Relaxed structures: CdZn4SeTe4

Biaxial strain was applied to CdZn4SeTe4 in the (10-10) plane. Positive strain is tensile. Indices refer to the conventional cell of the ordered crystal (R3m). The atoms and the rest of the lattice relaxed, so that the only stress is the imposed one.

CdZn4SeTe4 (R3m), relaxed in r2SCAN+D4:
{"group": "R3m", "cell": {"a": 4.3, "c": 52.971}, "sites": [["Cd", "3a", 0, 0, 0.0972], ["Se", "3a", 0, 0, 0.6482], ["Te", "3a", 0, 0, 0.0445], ["Te", "3a", 0, 0, 0.2524], ["Te", "3a", 0, 0, 0.4533], ["Te", "3a", 0, 0, 0.8528], ["Zn", "3a", 0, 0, 0.3021], ["Zn", "3a", 0, 0, 0.5028], ["Zn", "3a", 0, 0, 0.6944], ["Zn", "3a", 0, 0, 0.9024]]}

CdZn4SeTe4 (R3m), relaxed in HISS:
{"group": "R3m", "cell": {"a": 4.311, "c": 53.087}, "sites": [["Cd", "3a", 0, 0, 0.9025], ["Se", "3a", 0, 0, 0.3517], ["Te", "3a", 0, 0, 0.1474], ["Te", "3a", 0, 0, 0.547], ["Te", "3a", 0, 0, 0.7477], ["Te", "3a", 0, 0, 0.9553], ["Zn", "3a", 0, 0, 0.0977], ["Zn", "3a", 0, 0, 0.3054], ["Zn", "3a", 0, 0, 0.4974], ["Zn", "3a", 0, 0, 0.6979]]}

CdZn4SeTe4 (R3m), -2.4% biaxial strain in the (10-10) plane, relaxed in HSE06:
{"group": "Cm", "cell": {"a": 7.668, "b": 4.234, "c": 17.599, "beta": 99.28}, "sites": [["Cd", "2a", 0.3981, 0.5, 0.707], ["Se", "2a", 0.3549, 0, 0.0563], ["Te", "2a", 0.048, 0.5, 0.6417], ["Te", "2a", 0.1489, 0, 0.443], ["Te", "2a", 0.2486, 0.5, 0.2436], ["Te", "2a", 0.4583, 0.5, 0.8667], ["Zn", "2a", 0.0943, 0, 0.2921], ["Zn", "2a", 0.1997, 0.5, 0.0926], ["Zn", "2a", 0.3044, 0, 0.9156], ["Zn", "2a", 0.4947, 0, 0.4913]]}

CdZn4SeTe4 (R3m), -2.4% biaxial strain in the (10-10) plane, relaxed in PBEsol:
{"group": "Cm", "cell": {"a": 7.582, "b": 4.183, "c": 17.379, "beta": 99.33}, "sites": [["Cd", "2a", 0.3981, 0.5, 0.7076], ["Se", "2a", 0.3555, 0, 0.0569], ["Te", "2a", 0.0478, 0.5, 0.6412], ["Te", "2a", 0.1488, 0, 0.4427], ["Te", "2a", 0.2484, 0.5, 0.2436], ["Te", "2a", 0.4593, 0.5, 0.8674], ["Zn", "2a", 0.0939, 0, 0.2918], ["Zn", "2a", 0.1991, 0.5, 0.0922], ["Zn", "2a", 0.305, 0, 0.916], ["Zn", "2a", 0.4942, 0, 0.4907]]}

CdZn4SeTe4 (R3m), -2.4% biaxial strain in the (10-10) plane, relaxed in r2SCAN:
{"group": "Cm", "cell": {"a": 7.636, "b": 4.215, "c": 17.529, "beta": 99.31}, "sites": [["Cd", "2a", 0.398, 0.5, 0.7076], ["Se", "2a", 0.355, 0, 0.0566], ["Te", "2a", 0.0476, 0.5, 0.6409], ["Te", "2a", 0.1489, 0, 0.4425], ["Te", "2a", 0.2485, 0.5, 0.2435], ["Te", "2a", 0.4588, 0.5, 0.8675], ["Zn", "2a", 0.0942, 0, 0.2918], ["Zn", "2a", 0.1996, 0.5, 0.0926], ["Zn", "2a", 0.3049, 0, 0.9162], ["Zn", "2a", 0.4946, 0, 0.4907]]}

CdZn4SeTe4 (R3m), -2.4% biaxial strain in the (10-10) plane, relaxed in r2SCAN+D4:
{"group": "Cm", "cell": {"a": 7.605, "b": 4.197, "c": 17.461, "beta": 99.33}, "sites": [["Cd", "2a", 0.3981, 0.5, 0.7078], ["Se", "2a", 0.3554, 0, 0.0569], ["Te", "2a", 0.0475, 0.5, 0.6408], ["Te", "2a", 0.1489, 0, 0.4424], ["Te", "2a", 0.2484, 0.5, 0.2434], ["Te", "2a", 0.4591, 0.5, 0.8677], ["Zn", "2a", 0.0939, 0, 0.2917], ["Zn", "2a", 0.1994, 0.5, 0.0925], ["Zn", "2a", 0.3049, 0, 0.9163], ["Zn", "2a", 0.4944, 0, 0.4905]]}

CdZn4SeTe4 (R3m), -2.4% biaxial strain in the (10-10) plane, relaxed in HISS:
{"group": "Cm", "cell": {"a": 7.619, "b": 4.208, "c": 17.496, "beta": 99.27}, "sites": [["Cd", "2a", 0.3982, 0.5, 0.7071], ["Se", "2a", 0.3545, 0, 0.0562], ["Te", "2a", 0.0481, 0.5, 0.6417], ["Te", "2a", 0.1489, 0, 0.4429], ["Te", "2a", 0.2487, 0.5, 0.2436], ["Te", "2a", 0.4585, 0.5, 0.8668], ["Zn", "2a", 0.0945, 0, 0.2921], ["Zn", "2a", 0.1994, 0.5, 0.0927], ["Zn", "2a", 0.3046, 0, 0.9157], ["Zn", "2a", 0.4946, 0, 0.4912]]}

CdZn4SeTe4 (R3m), -1.2% biaxial strain in the (10-10) plane, relaxed in HSE06:
{"group": "Cm", "cell": {"a": 7.589, "b": 4.286, "c": 17.785, "beta": 98.63}, "sites": [["Cd", "2a", 0.0996, 0, 0.2927], ["Se", "2a", 0.1469, 0.5, 0.9444], ["Te", "2a", 0.0434, 0, 0.1339], ["Te", "2a", 0.2518, 0, 0.7567], ["Te", "2a", 0.3518, 0.5, 0.5574], ["Te", "2a", 0.4524, 0, 0.3586], ["Zn", "2a", 0.0038, 0.5, 0.5082], ["Zn", "2a", 0.1952, 0.5, 0.0841], ["Zn", "2a", 0.3013, 0, 0.9069], ["Zn", "2a", 0.4038, 0.5, 0.7073]]}

CdZn4SeTe4 (R3m), -1.2% biaxial strain in the (10-10) plane, relaxed in PBEsol:
{"group": "Cm", "cell": {"a": 7.501, "b": 4.234, "c": 17.562, "beta": 98.66}, "sites": [["Cd", "2a", 0.4005, 0.5, 0.7079], ["Se", "2a", 0.3535, 0, 0.0562], ["Te", "2a", 0.0474, 0.5, 0.6408], ["Te", "2a", 0.1481, 0, 0.4424], ["Te", "2a", 0.2482, 0.5, 0.2433], ["Te", "2a", 0.4572, 0.5, 0.8668], ["Zn", "2a", 0.0959, 0, 0.2924], ["Zn", "2a", 0.1984, 0.5, 0.0928], ["Zn", "2a", 0.3051, 0, 0.9162], ["Zn", "2a", 0.4958, 0, 0.4913]]}

CdZn4SeTe4 (R3m), -1.2% biaxial strain in the (10-10) plane, relaxed in r2SCAN:
{"group": "Cm", "cell": {"a": 7.556, "b": 4.267, "c": 17.714, "beta": 98.65}, "sites": [["Cd", "2a", 0.4005, 0.5, 0.7078], ["Se", "2a", 0.3533, 0, 0.056], ["Te", "2a", 0.0472, 0.5, 0.6406], ["Te", "2a", 0.1481, 0, 0.4421], ["Te", "2a", 0.2481, 0.5, 0.2432], ["Te", "2a", 0.457, 0.5, 0.867], ["Zn", "2a", 0.0961, 0, 0.2924], ["Zn", "2a", 0.1987, 0.5, 0.0932], ["Zn", "2a", 0.3051, 0, 0.9165], ["Zn", "2a", 0.496, 0, 0.4912]]}

CdZn4SeTe4 (R3m), -1.2% biaxial strain in the (10-10) plane, relaxed in r2SCAN+D4:
{"group": "Cm", "cell": {"a": 7.524, "b": 4.248, "c": 17.644, "beta": 98.66}, "sites": [["Cd", "2a", 0.4005, 0.5, 0.708], ["Se", "2a", 0.3534, 0, 0.0562], ["Te", "2a", 0.0472, 0.5, 0.6404], ["Te", "2a", 0.1481, 0, 0.4421], ["Te", "2a", 0.2481, 0.5, 0.2431], ["Te", "2a", 0.4571, 0.5, 0.8671], ["Zn", "2a", 0.0959, 0, 0.2923], ["Zn", "2a", 0.1985, 0.5, 0.0931], ["Zn", "2a", 0.3052, 0, 0.9166], ["Zn", "2a", 0.4959, 0, 0.4911]]}

CdZn4SeTe4 (R3m), -1.2% biaxial strain in the (10-10) plane, relaxed in HISS:
{"group": "Cm", "cell": {"a": 7.541, "b": 4.26, "c": 17.682, "beta": 98.63}, "sites": [["Cd", "2a", 0.4005, 0.5, 0.7074], ["Se", "2a", 0.353, 0, 0.0556], ["Te", "2a", 0.0476, 0.5, 0.6413], ["Te", "2a", 0.1482, 0, 0.4426], ["Te", "2a", 0.2482, 0.5, 0.2433], ["Te", "2a", 0.4567, 0.5, 0.8662], ["Zn", "2a", 0.0962, 0, 0.2926], ["Zn", "2a", 0.1986, 0.5, 0.0932], ["Zn", "2a", 0.3049, 0, 0.916], ["Zn", "2a", 0.4961, 0, 0.4917]]}

CdZn4SeTe4 (R3m), +1.2% biaxial strain in the (10-10) plane, relaxed in HSE06:
{"group": "Cm", "cell": {"a": 7.444, "b": 4.391, "c": 18.163, "beta": 97.42}, "sites": [["Cd", "2a", 0.4045, 0.5, 0.7077], ["Se", "2a", 0.3507, 0, 0.0545], ["Te", "2a", 0.0464, 0.5, 0.641], ["Te", "2a", 0.1464, 0, 0.4421], ["Te", "2a", 0.247, 0.5, 0.2428], ["Te", "2a", 0.4541, 0.5, 0.8652], ["Zn", "2a", 0.099, 0, 0.2936], ["Zn", "2a", 0.1974, 0.5, 0.0941], ["Zn", "2a", 0.3061, 0, 0.9164], ["Zn", "2a", 0.4984, 0, 0.4927]]}

CdZn4SeTe4 (R3m), +1.2% biaxial strain in the (10-10) plane, relaxed in PBEsol:
{"group": "Cm", "cell": {"a": 7.348, "b": 4.337, "c": 17.932, "beta": 97.39}, "sites": [["Cd", "2a", 0.4046, 0.5, 0.7082], ["Se", "2a", 0.3507, 0, 0.0549], ["Te", "2a", 0.0461, 0.5, 0.6403], ["Te", "2a", 0.1463, 0, 0.4418], ["Te", "2a", 0.2471, 0.5, 0.2428], ["Te", "2a", 0.454, 0.5, 0.8657], ["Zn", "2a", 0.0992, 0, 0.2934], ["Zn", "2a", 0.1976, 0.5, 0.0939], ["Zn", "2a", 0.3061, 0, 0.9167], ["Zn", "2a", 0.4984, 0, 0.4923]]}

CdZn4SeTe4 (R3m), +1.2% biaxial strain in the (10-10) plane, relaxed in r2SCAN:
{"group": "Cm", "cell": {"a": 7.409, "b": 4.371, "c": 18.088, "beta": 97.39}, "sites": [["Cd", "2a", 0.0953, 0, 0.2918], ["Se", "2a", 0.1494, 0.5, 0.9452], ["Te", "2a", 0.0456, 0, 0.134], ["Te", "2a", 0.253, 0, 0.7573], ["Te", "2a", 0.3535, 0.5, 0.5584], ["Te", "2a", 0.4538, 0, 0.36], ["Zn", "2a", 0.0017, 0.5, 0.5079], ["Zn", "2a", 0.1937, 0.5, 0.0829], ["Zn", "2a", 0.3028, 0, 0.9058], ["Zn", "2a", 0.4011, 0.5, 0.7067]]}

CdZn4SeTe4 (R3m), +1.2% biaxial strain in the (10-10) plane, relaxed in r2SCAN+D4:
{"group": "Cm", "cell": {"a": 7.375, "b": 4.351, "c": 18.015, "beta": 97.37}, "sites": [["Cd", "2a", 0.0952, 0, 0.2916], ["Se", "2a", 0.1494, 0.5, 0.945], ["Te", "2a", 0.0458, 0, 0.1339], ["Te", "2a", 0.253, 0, 0.7574], ["Te", "2a", 0.3537, 0.5, 0.5585], ["Te", "2a", 0.4538, 0, 0.3601], ["Zn", "2a", 0.0017, 0.5, 0.508], ["Zn", "2a", 0.1938, 0.5, 0.0828], ["Zn", "2a", 0.3026, 0, 0.9059], ["Zn", "2a", 0.401, 0.5, 0.7067]]}

CdZn4SeTe4 (R3m), +1.2% biaxial strain in the (10-10) plane, relaxed in HISS:
{"group": "Cm", "cell": {"a": 7.398, "b": 4.363, "c": 18.057, "beta": 97.41}, "sites": [["Cd", "2a", 0.0956, 0, 0.2922], ["Se", "2a", 0.1495, 0.5, 0.9455], ["Te", "2a", 0.0457, 0, 0.1347], ["Te", "2a", 0.253, 0, 0.7572], ["Te", "2a", 0.3533, 0.5, 0.558], ["Te", "2a", 0.4537, 0, 0.3592], ["Zn", "2a", 0.0015, 0.5, 0.5074], ["Zn", "2a", 0.1937, 0.5, 0.0835], ["Zn", "2a", 0.3029, 0, 0.9059], ["Zn", "2a", 0.4011, 0.5, 0.7065]]}

CdZn4SeTe4 (R3m), +2.4% biaxial strain in the (10-10) plane, relaxed in HSE06:
{"group": "Cm", "cell": {"a": 7.377, "b": 4.443, "c": 18.354, "beta": 96.85}, "sites": [["Cd", "2a", 0.0938, 0, 0.2922], ["Se", "2a", 0.1502, 0.5, 0.946], ["Te", "2a", 0.0466, 0, 0.1352], ["Te", "2a", 0.2539, 0, 0.7574], ["Te", "2a", 0.3543, 0.5, 0.5581], ["Te", "2a", 0.4543, 0, 0.3592], ["Zn", "2a", 0.0006, 0.5, 0.5069], ["Zn", "2a", 0.1928, 0.5, 0.0834], ["Zn", "2a", 0.3033, 0, 0.9056], ["Zn", "2a", 0.4002, 0.5, 0.7061]]}

CdZn4SeTe4 (R3m), +2.4% biaxial strain in the (10-10) plane, relaxed in PBEsol:
{"group": "Cm", "cell": {"a": 7.278, "b": 4.388, "c": 18.119, "beta": 96.75}, "sites": [["Cd", "2a", 0.4062, 0.5, 0.7083], ["Se", "2a", 0.3496, 0, 0.0543], ["Te", "2a", 0.0452, 0.5, 0.6401], ["Te", "2a", 0.1456, 0, 0.4416], ["Te", "2a", 0.2463, 0.5, 0.2426], ["Te", "2a", 0.4532, 0.5, 0.8653], ["Zn", "2a", 0.1002, 0, 0.2938], ["Zn", "2a", 0.1972, 0.5, 0.0944], ["Zn", "2a", 0.3071, 0, 0.9169], ["Zn", "2a", 0.4995, 0, 0.4927]]}

CdZn4SeTe4 (R3m), +2.4% biaxial strain in the (10-10) plane, relaxed in r2SCAN:
{"group": "Cm", "cell": {"a": 7.342, "b": 4.423, "c": 18.278, "beta": 96.8}, "sites": [["Cd", "2a", 0.4066, 0.5, 0.7083], ["Se", "2a", 0.3497, 0, 0.0543], ["Te", "2a", 0.0456, 0.5, 0.6398], ["Te", "2a", 0.1456, 0, 0.4414], ["Te", "2a", 0.2463, 0.5, 0.2425], ["Te", "2a", 0.4535, 0.5, 0.8657], ["Zn", "2a", 0.0999, 0, 0.2937], ["Zn", "2a", 0.1967, 0.5, 0.0946], ["Zn", "2a", 0.3071, 0, 0.9173], ["Zn", "2a", 0.4992, 0, 0.4925]]}

CdZn4SeTe4 (R3m), +2.4% biaxial strain in the (10-10) plane, relaxed in r2SCAN+D4:
{"group": "Cm", "cell": {"a": 7.306, "b": 4.403, "c": 18.203, "beta": 96.75}, "sites": [["Cd", "2a", 0.0933, 0, 0.2915], ["Se", "2a", 0.1504, 0.5, 0.9455], ["Te", "2a", 0.0467, 0, 0.1343], ["Te", "2a", 0.2538, 0, 0.7576], ["Te", "2a", 0.3545, 0.5, 0.5587], ["Te", "2a", 0.4545, 0, 0.3603], ["Zn", "2a", 0.0007, 0.5, 0.5076], ["Zn", "2a", 0.1929, 0.5, 0.0826], ["Zn", "2a", 0.3031, 0, 0.9055], ["Zn", "2a", 0.4, 0.5, 0.7063]]}

CdZn4SeTe4 (R3m), +2.4% biaxial strain in the (10-10) plane, relaxed in HISS:
{"group": "Cm", "cell": {"a": 7.332, "b": 4.415, "c": 18.248, "beta": 96.85}, "sites": [["Cd", "2a", 0.4064, 0.5, 0.7079], ["Se", "2a", 0.3497, 0, 0.054], ["Te", "2a", 0.0458, 0.5, 0.6407], ["Te", "2a", 0.1456, 0, 0.4418], ["Te", "2a", 0.2463, 0.5, 0.2426], ["Te", "2a", 0.4534, 0.5, 0.8649], ["Zn", "2a", 0.1, 0, 0.2939], ["Zn", "2a", 0.1965, 0.5, 0.0945], ["Zn", "2a", 0.3071, 0, 0.9167], ["Zn", "2a", 0.4993, 0, 0.493]]}

CdZn4SeTe4 (R3m), +2.4% biaxial strain in the (10-10) plane, other dimensions held, relaxed in HSE06:
{"group": "Cm", "cell": {"a": 7.515, "b": 4.443, "c": 18.396, "beta": 97.83}, "sites": [["Cd", "2a", 0.0948, 0, 0.2928], ["Se", "2a", 0.1496, 0.5, 0.946], ["Te", "2a", 0.0466, 0, 0.1351], ["Te", "2a", 0.2533, 0, 0.757], ["Te", "2a", 0.3532, 0.5, 0.5577], ["Te", "2a", 0.4537, 0, 0.3587], ["Zn", "2a", 0.0007, 0.5, 0.507], ["Zn", "2a", 0.194, 0.5, 0.0838], ["Zn", "2a", 0.3032, 0, 0.9057], ["Zn", "2a", 0.4008, 0.5, 0.7062]]}

CdZn4SeTe4 (R3m), +2.4% biaxial strain in the (10-10) plane, other dimensions held, relaxed in PBEsol:
{"group": "Cm", "cell": {"a": 7.423, "b": 4.388, "c": 18.164, "beta": 97.83}, "sites": [["Cd", "2a", 0.0949, 0, 0.2923], ["Se", "2a", 0.1497, 0.5, 0.9457], ["Te", "2a", 0.0469, 0, 0.1346], ["Te", "2a", 0.2532, 0, 0.757], ["Te", "2a", 0.3531, 0.5, 0.558], ["Te", "2a", 0.4541, 0, 0.3594], ["Zn", "2a", 0.0005, 0.5, 0.5074], ["Zn", "2a", 0.1942, 0.5, 0.0836], ["Zn", "2a", 0.3028, 0, 0.9058], ["Zn", "2a", 0.4006, 0.5, 0.7064]]}

CdZn4SeTe4 (R3m), +2.4% biaxial strain in the (10-10) plane, other dimensions held, relaxed in r2SCAN:
{"group": "Cm", "cell": {"a": 7.481, "b": 4.423, "c": 18.321, "beta": 97.82}, "sites": [["Cd", "2a", 0.0944, 0, 0.2923], ["Se", "2a", 0.1497, 0.5, 0.9456], ["Te", "2a", 0.0467, 0, 0.1342], ["Te", "2a", 0.2533, 0, 0.7572], ["Te", "2a", 0.3531, 0.5, 0.5582], ["Te", "2a", 0.4538, 0, 0.3597], ["Zn", "2a", 0.0006, 0.5, 0.5076], ["Zn", "2a", 0.1942, 0.5, 0.0831], ["Zn", "2a", 0.3033, 0, 0.9055], ["Zn", "2a", 0.4008, 0.5, 0.7065]]}

CdZn4SeTe4 (R3m), +2.4% biaxial strain in the (10-10) plane, other dimensions held, relaxed in r2SCAN+D4:
{"group": "Cm", "cell": {"a": 7.447, "b": 4.403, "c": 18.249, "beta": 97.82}, "sites": [["Cd", "2a", 0.0943, 0, 0.2921], ["Se", "2a", 0.1498, 0.5, 0.9455], ["Te", "2a", 0.0469, 0, 0.1342], ["Te", "2a", 0.2533, 0, 0.7572], ["Te", "2a", 0.3531, 0.5, 0.5583], ["Te", "2a", 0.4539, 0, 0.3598], ["Zn", "2a", 0.0005, 0.5, 0.5077], ["Zn", "2a", 0.1943, 0.5, 0.083], ["Zn", "2a", 0.3031, 0, 0.9056], ["Zn", "2a", 0.4007, 0.5, 0.7065]]}

CdZn4SeTe4 (R3m), +2.4% biaxial strain in the (10-10) plane, other dimensions held, relaxed in HISS:
{"group": "Cm", "cell": {"a": 7.468, "b": 4.415, "c": 18.289, "beta": 97.82}, "sites": [["Cd", "2a", 0.0946, 0, 0.2927], ["Se", "2a", 0.1497, 0.5, 0.946], ["Te", "2a", 0.0467, 0, 0.1349], ["Te", "2a", 0.2533, 0, 0.7571], ["Te", "2a", 0.3532, 0.5, 0.5578], ["Te", "2a", 0.4536, 0, 0.3589], ["Zn", "2a", 0.0007, 0.5, 0.5071], ["Zn", "2a", 0.1941, 0.5, 0.0836], ["Zn", "2a", 0.3034, 0, 0.9056], ["Zn", "2a", 0.4007, 0.5, 0.7063]]}
